Relaxed structures: Ba6Sr2Pd

Films of Ba6Sr2Pd with (111) faces were cut to different thicknesses. Each has the bulk's composition, and bare surfaces. Indices refer to the conventional cell of the ordered crystal (Fm-3m). The in-plane lattice was held at the bulk's, and all atoms relaxed.

Ba6Sr2Pd (Fm-3m), relaxed in PBEsol:
{"group": "Fm-3m", "cell": {"a": 12.455}, "sites": [["Ba", "24e", 0, 0, 0.2461], ["Pd", "4a", 0, 0, 0], ["Sr", "8c", 0.25, 0.25, 0.25]]}

Ba6Sr2Pd (Fm-3m), relaxed in r2SCAN+SOC:
{"group": "Fm-3m", "cell": {"a": 12.837}, "sites": [["Ba", "24e", 0, 0, 0.2449], ["Pd", "4a", 0, 0, 0], ["Sr", "8c", 0.25, 0.25, 0.25]]}

The (111) surface of Ba6Sr2Pd (Fm-3m), 7.2 Å film, relaxed in r2SCAN:
9
Lattice="9.0792 0 0 -4.5396 7.8629 0 0 0 16.5953" pbc="T T F"
Sr 0 0 6.645
Ba -2.237 3.95 6.56
Ba 2.237 3.95 6.56
Ba 0 7.825 6.56
Pd 0 5.242 8.298
Sr 4.54 2.621 9.95
Ba 0 2.659 10.035
Ba -2.237 6.534 10.035
Ba 2.237 6.534 10.035

The (111) surface of Ba6Sr2Pd (Fm-3m), 7.2 Å film, relaxed in PBEsol:
9
Lattice="8.8067 0 0 -4.4033 7.6268 0 0 0 16.5953" pbc="T T F"
Ba -2.182 3.825 6.58
Ba 2.182 3.825 6.58
Ba 0 7.604 6.58
Sr 0 0 6.709
Pd 0 5.085 8.298
Sr 4.403 2.542 9.887
Ba 0 2.565 10.016
Ba -2.182 6.344 10.016
Ba 2.182 6.344 10.016

The (111) surface of Ba6Sr2Pd (Fm-3m), 7.2 Å film, relaxed in r2SCAN+SOC:
9
Lattice="9.0772 0 0 -4.5386 7.8611 0 0 0 16.5953" pbc="T T F"
Sr 0 0 6.648
Ba -2.237 3.949 6.56
Ba 2.237 3.949 6.56
Ba 0 7.823 6.56
Pd 0 5.241 8.298
Sr 4.539 2.62 9.947
Ba 0 2.658 10.035
Ba -2.237 6.532 10.035
Ba 2.237 6.532 10.035

The (111) surface of Ba6Sr2Pd (Fm-3m), 14.4 Å film, relaxed in r2SCAN:
18
Lattice="9.0792 0 0 -4.5396 7.8629 0 0 0 23.7858" pbc="T T F"
Sr 0 0 6.416
Ba -2.241 3.948 6.466
Ba 2.241 3.948 6.466
Ba 0 7.83 6.466
Pd 0 5.242 8.159
Ba 0 2.673 9.999
Ba -2.225 6.526 9.999
Ba 2.225 6.526 9.999
Sr 4.54 2.621 10.073
Sr 0 5.242 13.713
Ba 2.315 1.336 13.787
Ba 6.764 1.336 13.787
Ba 4.54 5.19 13.787
Pd 4.54 2.621 15.627
Ba 4.54 0.033 17.32
Ba 2.298 3.915 17.32
Ba 6.781 3.915 17.32
Sr 0 0 17.37

The (111) surface of Ba6Sr2Pd (Fm-3m), 14.4 Å film, relaxed in PBEsol:
18
Lattice="8.8067 0 0 -4.4033 7.6268 0 0 0 23.7858" pbc="T T F"
Sr 0 0 6.611
Ba -2.187 3.822 6.598
Ba 2.187 3.822 6.598
Ba 0 7.609 6.598
Pd 0 5.085 8.272
Sr 4.403 2.542 10.119
Ba 0 2.576 10.058
Ba -2.173 6.339 10.058
Ba 2.173 6.339 10.058
Ba 2.231 1.288 13.728
Ba 6.576 1.288 13.728
Sr 0 5.085 13.667
Ba 4.403 5.051 13.728
Pd 4.403 2.542 15.513
Sr 0 0 17.175
Ba 4.403 0.017 17.188
Ba 2.217 3.805 17.188
Ba 6.59 3.805 17.188

The (111) surface of Ba6Sr2Pd (Fm-3m), 14.4 Å film, relaxed in r2SCAN+SOC:
18
Lattice="9.0772 0 0 -4.5386 7.8611 0 0 0 23.7858" pbc="T T F"
Sr 0 0 6.42
Ba -2.241 3.947 6.467
Ba 2.241 3.947 6.467
Ba 0 7.829 6.467
Pd 0 5.241 8.16
Ba 0 2.672 10
Ba -2.224 6.525 10
Ba 2.224 6.525 10
Sr 4.539 2.62 10.074
Sr 0 5.241 13.712
Ba 2.314 1.336 13.786
Ba 6.763 1.336 13.786
Ba 4.539 5.189 13.786
Pd 4.539 2.62 15.626
Ba 4.539 0.032 17.319
Ba 2.297 3.914 17.319
Ba 6.78 3.914 17.319
Sr 0 0 17.366

The (111) surface of Ba6Sr2Pd (Fm-3m), 21.6 Å film, relaxed in r2SCAN:
27
Lattice="9.0792 0 0 -4.5396 7.8629 0 0 0 30.9764" pbc="T T F"
Sr 0 0 6.319
Ba -2.244 3.947 6.359
Ba 2.244 3.947 6.359
Ba 0 7.833 6.359
Pd 0 5.242 8.044
Sr 4.54 2.621 9.95
Ba 0 2.679 9.911
Ba -2.22 6.523 9.911
Ba 2.22 6.523 9.911
Sr 0 5.242 13.63
Ba 2.314 1.336 13.674
Ba 6.765 1.336 13.674
Ba 4.54 5.191 13.674
Pd 4.54 2.621 15.488
Sr 0 0 17.346
Ba 4.54 0.051 17.302
Ba 2.314 3.906 17.302
Ba 6.765 3.906 17.302
Sr 4.54 2.621 21.027
Ba 0 2.563 21.065
Ba -2.32 6.581 21.065
Ba 2.32 6.581 21.065
Pd 0 0 22.933
Ba 2.244 1.295 24.617
Ba 6.836 1.295 24.617
Ba 4.54 5.272 24.617
Sr 0 5.242 24.657

The (111) surface of Ba6Sr2Pd (Fm-3m), 21.6 Å film, relaxed in PBEsol:
27
Lattice="8.8067 0 0 -4.4033 7.6268 0 0 0 30.9764" pbc="T T F"
Sr 0 0 6.637
Ba -2.189 3.821 6.6
Ba 2.189 3.821 6.6
Ba 0 7.612 6.6
Pd 0 5.085 8.275
Sr 4.403 2.542 10.117
Ba 0 2.584 10.076
Ba -2.166 6.335 10.076
Ba 2.166 6.335 10.076
Ba 2.229 1.287 13.728
Ba 6.578 1.287 13.728
Sr 0 5.085 13.667
Ba 4.403 5.053 13.728
Pd 4.403 2.542 15.488
Ba 4.403 0.031 17.248
Ba 2.229 3.798 17.248
Ba 6.578 3.798 17.248
Sr 0 0 17.309
Ba 0 2.501 20.9
Sr 4.403 2.542 20.859
Ba -2.238 6.377 20.9
Ba 2.238 6.377 20.9
Pd 0 0 22.701
Sr 0 5.085 24.339
Ba 2.189 1.264 24.376
Ba 6.618 1.264 24.376
Ba 4.403 5.1 24.376

The (111) surface of Ba6Sr2Pd (Fm-3m), 21.6 Å film, relaxed in r2SCAN+SOC:
27
Lattice="9.0772 0 0 -4.5386 7.8611 0 0 0 30.9764" pbc="T T F"
Sr 0 0 6.323
Ba -2.244 3.945 6.36
Ba 2.244 3.945 6.36
Ba 0 7.832 6.36
Pd 0 5.241 8.043
Ba 0 2.679 9.912
Ba -2.219 6.522 9.912
Ba 2.219 6.522 9.912
Sr 4.539 2.62 9.951
Sr 0 5.241 13.631
Ba 2.314 1.336 13.674
Ba 6.763 1.336 13.674
Ba 4.539 5.189 13.674
Pd 4.539 2.62 15.488
Sr 0 0 17.345
Ba 4.539 0.052 17.302
Ba 2.314 3.905 17.302
Ba 6.763 3.905 17.302
Sr 4.539 2.62 21.025
Ba 0 2.562 21.064
Ba -2.32 6.58 21.064
Ba 2.32 6.58 21.064
Pd 0 0 22.933
Ba 2.244 1.296 24.616
Ba 6.833 1.296 24.616
Ba 4.539 5.27 24.616
Sr 0 5.241 24.654
